Relaxed structures: Ga2AlN2As

One point defect at a time was put into Ga2AlN2As: N vacancy (site 1 of 4); Al-on-Ga antisite (site 3 of 4); As interstitial. The perfect cell has 24 atoms. Its lattice was held, and the atoms relaxed.

Ga2AlN2As (Pm), relaxed in r2SCAN:
{"group": "Pm", "cell": {"a": 5.962, "b": 3.437, "c": 8.431, "beta": 90.1}, "sites": [["Al", "1b", 0.3754, 0.5, 0.6855], ["Al", "1b", 0.7152, 0.5, 0.3713], ["As", "1a", 0.1596, 0, 0.5758], ["As", "1a", 0.5067, 0, 0.2531], ["Ga", "1a", 0.1224, 0, 0.2971], ["Ga", "1a", 0.5039, 0, 0.9777], ["Ga", "1a", 0.8079, 0, 0.6877], ["Ga", "1b", 0.9905, 0.5, 0.9917], ["N", "1a", 0.8326, 0, 0.9176], ["N", "1b", 0.3381, 0.5, 0.9089], ["N", "1b", 0.6695, 0.5, 0.602], ["N", "1b", 0.9783, 0.5, 0.2316]]}

Ga2AlN2As (Pm), relaxed in PBEsol:
{"group": "Pm", "cell": {"a": 5.974, "b": 3.404, "c": 8.462, "beta": 90.17}, "sites": [["Al", "1a", 0.3766, 0, 0.3132], ["Al", "1a", 0.7193, 0, 0.6258], ["As", "1b", 0.1585, 0.5, 0.4268], ["As", "1b", 0.5066, 0.5, 0.747], ["Ga", "1a", 0.9902, 0, 0.009], ["Ga", "1b", 0.1215, 0.5, 0.7053], ["Ga", "1b", 0.5033, 0.5, 0.0229], ["Ga", "1b", 0.808, 0.5, 0.3109], ["N", "1a", 0.3359, 0, 0.0902], ["N", "1a", 0.6706, 0, 0.3967], ["N", "1a", 0.9774, 0, 0.77], ["N", "1b", 0.8321, 0.5, 0.0822]]}

Ga2AlN2As (Pm), relaxed in r2SCAN+D4:
{"group": "Pm", "cell": {"a": 5.936, "b": 3.424, "c": 8.405, "beta": 90.15}, "sites": [["Al", "1a", 0.3749, 0, 0.6856], ["Al", "1a", 0.7161, 0, 0.3718], ["As", "1b", 0.1592, 0.5, 0.5753], ["As", "1b", 0.5072, 0.5, 0.2533], ["Ga", "1a", 0.991, 0, 0.9914], ["Ga", "1b", 0.1223, 0.5, 0.2965], ["Ga", "1b", 0.5039, 0.5, 0.9778], ["Ga", "1b", 0.8076, 0.5, 0.6879], ["N", "1a", 0.3372, 0, 0.9092], ["N", "1a", 0.6694, 0, 0.6023], ["N", "1a", 0.9784, 0, 0.2311], ["N", "1b", 0.8328, 0.5, 0.9178]]}

A neutral N vacancy (site 1 of 4) in Ga2AlN2As (Pm), 24-atom cell, relaxed in r2SCAN:
23
Lattice="0 -6.8736 0 5.9615 -3.4368 0.0053 0.0076 3.4368 8.431" pbc="T T T"
N 0.097 -3.453 1.997
As 2.894 -1.718 1.957
N 0.097 0.017 1.997
As 2.922 -5.155 2.155
Ga 5.216 -5.155 2.511
Ga 5.177 -8.592 2.578
Al 1.684 -3.405 3.128
Al 1.684 -0.032 3.128
As 4.993 -5.155 4.863
N 2.02 -3.342 5.028
As 5.208 -1.718 4.968
N 2.02 -0.095 5.028
Al 3.743 -3.392 5.778
Ga 1.14 -1.718 5.799
Al 3.743 -0.045 5.778
Ga 1.416 -5.155 5.956
N 3.964 -3.39 7.661
N 3.964 -0.047 7.661
N 0.967 -1.718 7.751
Ga 2.959 -5.155 7.987
Ga 2.937 -1.718 8.264
Ga 5.9 -6.835 8.407
Ga 5.9 -3.475 8.407

A neutral N vacancy (site 1 of 4) in Ga2AlN2As (Pm), 24-atom cell, relaxed in PBEsol:
23
Lattice="0 -6.8072 0 5.9745 -3.4036 -0.0087 -0.0122 3.4036 8.4617" pbc="T T T"
N 0.095 -3.42 1.99
As 2.885 -1.702 1.954
N 0.095 0.017 1.99
As 2.919 -5.105 2.153
Ga 5.181 -8.509 2.542
Ga 5.224 -5.105 2.487
Al 1.645 -3.372 3.166
Al 1.645 -0.032 3.166
As 4.997 -5.105 4.851
As 5.222 -1.702 4.948
N 1.999 -3.314 5.055
N 1.999 -0.09 5.055
Al 3.725 -3.353 5.804
Ga 1.124 -1.702 5.837
Al 3.725 -0.051 5.804
Ga 1.406 -5.105 6.002
N 3.967 -3.353 7.687
N 3.967 -0.051 7.687
N 0.962 -1.702 7.781
Ga 2.966 -5.105 8.005
Ga 2.925 -1.702 8.28
Ga 5.923 -3.402 8.405
Ga 5.923 -0.002 8.405

A neutral N vacancy (site 1 of 4) in Ga2AlN2As (Pm), 24-atom cell, relaxed in r2SCAN+D4:
23
Lattice="0 -6.8485 0 5.9362 -3.4243 0.0079 0.0113 3.4243 8.4049" pbc="T T T"
N 0.096 -3.441 1.984
As 2.877 -1.712 1.954
N 0.096 0.016 1.984
As 2.907 -5.136 2.151
Ga 5.195 -5.136 2.499
Ga 5.154 -8.561 2.564
Al 1.671 -3.393 3.124
Al 1.671 -0.031 3.124
As 4.976 -5.136 4.845
As 5.189 -1.712 4.949
N 2.011 -3.332 5.017
N 2.011 -0.092 5.017
Al 3.73 -3.381 5.763
Ga 1.139 -1.712 5.784
Al 3.73 -0.043 5.763
Ga 1.409 -5.136 5.948
N 3.956 -3.377 7.642
N 3.956 -0.048 7.642
N 0.969 -1.712 7.729
Ga 2.951 -5.136 7.967
Ga 2.93 -1.712 8.241
Ga 5.884 -6.816 8.379
Ga 5.884 -3.457 8.379

A neutral Al-on-Ga antisite (site 3 of 4) in Ga2AlN2As (Pm), 24-atom cell, relaxed in r2SCAN:
24
Lattice="0 -6.8736 0 5.9615 -3.4368 0.0053 0.0076 3.4368 8.431" pbc="T T T"
N 0.104 -3.402 1.964
N 0.104 -0.034 1.964
As 2.939 -1.718 2.138
As 2.966 -5.155 2.156
Ga 5.234 -8.592 2.512
Al 5.285 -5.155 2.47
Al 1.7 -3.444 3.134
Al 1.7 0.007 3.134
As 5.02 -5.155 4.824
As 5.017 -1.718 4.864
N 1.978 -3.438 5.081
N 1.978 0.002 5.081
Ga 1.154 -5.155 5.801
Al 3.734 -3.446 5.78
Ga 1.145 -1.718 5.8
Al 3.734 0.009 5.78
N 3.951 -3.438 7.666
N 0.999 -1.718 7.743
N 3.951 0.001 7.666
N 1.002 1.718 7.739
Ga 2.962 -5.155 8.246
Ga 2.958 -1.718 8.258
Ga 0.056 -3.435 8.358
Ga 0.056 -0.002 8.358

A neutral Al-on-Ga antisite (site 3 of 4) in Ga2AlN2As (Pm), 24-atom cell, relaxed in PBEsol:
24
Lattice="0 -6.8072 0 5.9745 -3.4036 -0.0087 -0.0122 3.4036 8.4617" pbc="T T T"
N 0.105 -3.377 1.954
N 0.105 -0.027 1.954
As 2.937 -1.702 2.14
As 2.971 -5.105 2.159
Al 5.299 -5.105 2.445
Ga 5.242 -8.509 2.489
Al 1.669 -3.412 3.166
Al 1.669 0.009 3.166
As 5.03 -5.105 4.807
As 5.022 -1.702 4.849
N 1.964 -3.406 5.106
N 1.964 0.002 5.106
Ga 1.142 -5.105 5.831
Al 3.723 -3.415 5.803
Ga 1.135 -1.702 5.829
Al 3.723 0.011 5.803
N 3.954 -3.405 7.692
N 3.954 0.001 7.692
N 0.987 -1.702 7.769
N 0.988 1.702 7.767
Ga 2.952 -5.105 8.266
Ga 2.95 -1.702 8.279
Ga 0.038 -3.401 8.382
Ga 0.038 -0.003 8.382

A neutral Al-on-Ga antisite (site 3 of 4) in Ga2AlN2As (Pm), 24-atom cell, relaxed in r2SCAN+D4:
24
Lattice="0 -6.8485 0 5.9362 -3.4243 0.0079 0.0113 3.4243 8.4049" pbc="T T T"
N 0.103 -3.391 1.953
N 0.103 -0.033 1.953
As 2.924 -1.712 2.135
As 2.952 -5.136 2.153
Ga 5.213 -8.561 2.501
Al 5.264 -5.136 2.459
Al 1.688 -3.431 3.129
Al 1.688 0.007 3.129
As 5.005 -5.136 4.807
As 5 -1.712 4.847
N 1.973 -3.426 5.069
N 1.973 0.002 5.069
Ga 1.154 -5.136 5.785
Al 3.724 -3.434 5.765
Ga 1.146 -1.712 5.784
Al 3.724 0.01 5.765
N 3.942 -3.426 7.646
N 3.942 0.001 7.646
N 0.997 -1.712 7.721
N 0.999 1.712 7.717
Ga 2.953 -5.136 8.224
Ga 2.95 -1.712 8.235
Ga 0.057 -3.422 8.33
Ga 0.057 -0.002 8.33

A neutral As interstitial in Ga2AlN2As (Pm), 24-atom cell, relaxed in r2SCAN:
25
Lattice="0 -6.8736 0 5.9615 -3.4368 0.0053 0.0076 3.4368 8.431" pbc="T T T"
Ga 0.048 -3.552 0.062
Al 1.516 -6.216 1.49
N 5.796 -3.376 1.742
As 3.251 -4.704 1.942
N 0.111 -3.537 2.067
As 2.669 -1.506 2.271
Ga 5.034 -8.607 2.554
Ga 5.441 -5.13 2.614
Al 1.634 -3.512 3.29
As 2.359 -6.418 3.8
As 4.953 -1.814 4.898
As 5.251 -5.167 4.966
N 2.003 -3.624 5.205
N 2.002 -0.106 5.692
Al 3.845 0.026 5.774
Al 3.77 -3.564 5.86
Ga 1.06 1.593 5.939
Ga 1.312 -1.878 6.064
N 3.983 0.07 7.621
N 4.03 -3.567 7.754
N 0.92 1.635 7.867
Ga 3.19 -1.723 8.043
N 1.047 -1.948 8.078
Ga 5.761 -0.155 8.249
Ga 2.94 1.665 8.31

A neutral As interstitial in Ga2AlN2As (Pm), 24-atom cell, relaxed in PBEsol:
25
Lattice="0 -6.8072 0 5.9745 -3.4036 -0.0087 -0.0122 3.4036 8.4617" pbc="T T T"
Ga 0.048 -3.534 0.051
Al 1.507 -6.035 1.481
N 5.822 -3.326 1.724
As 3.282 -4.519 1.93
N 0.077 -3.545 2.058
As 2.579 -1.488 2.314
Ga 4.966 -8.545 2.529
Ga 5.472 -5.086 2.573
Al 1.539 -3.573 3.374
As 2.399 -6.263 3.783
As 5.278 -5.131 4.933
As 4.947 -1.823 4.886
N 1.986 -3.601 5.271
N 2.018 -0.105 5.67
Al 3.859 0.021 5.796
Al 3.769 -3.572 5.882
Ga 1.041 1.55 5.977
Ga 1.312 -1.854 6.075
N 3.993 0.062 7.645
N 4.033 -3.549 7.781
N 0.911 1.595 7.904
N 1.048 -1.917 8.082
Ga 3.211 -1.726 8.081
Ga 5.783 -0.167 8.259
Ga 2.921 1.641 8.366

A neutral As interstitial in Ga2AlN2As (Pm), 24-atom cell, relaxed in r2SCAN+D4:
25
Lattice="0 -6.8485 0 5.9362 -3.4243 0.0079 0.0113 3.4243 8.4049" pbc="T T T"
Ga 0.047 -3.543 0.06
Al 1.512 -6.181 1.483
N 5.772 -3.36 1.739
As 3.245 -4.675 1.933
N 0.108 -3.533 2.058
As 2.643 -1.498 2.272
Ga 5.002 -8.579 2.545
Ga 5.428 -5.114 2.602
Al 1.62 -3.511 3.289
As 2.35 -6.377 3.789
As 5.239 -5.147 4.945
As 4.93 -1.809 4.883
N 1.996 -3.613 5.198
N 1.994 -0.104 5.676
Al 3.76 -3.557 5.847
Al 3.832 0.03 5.753
Ga 1.055 1.586 5.924
Ga 1.314 -1.873 6.044
N 3.972 0.072 7.597
N 4.02 -3.559 7.736
N 0.918 1.626 7.848
Ga 3.185 -1.718 8.015
N 1.049 -1.94 8.05
Ga 5.744 -0.156 8.224
Ga 2.93 1.653 8.293
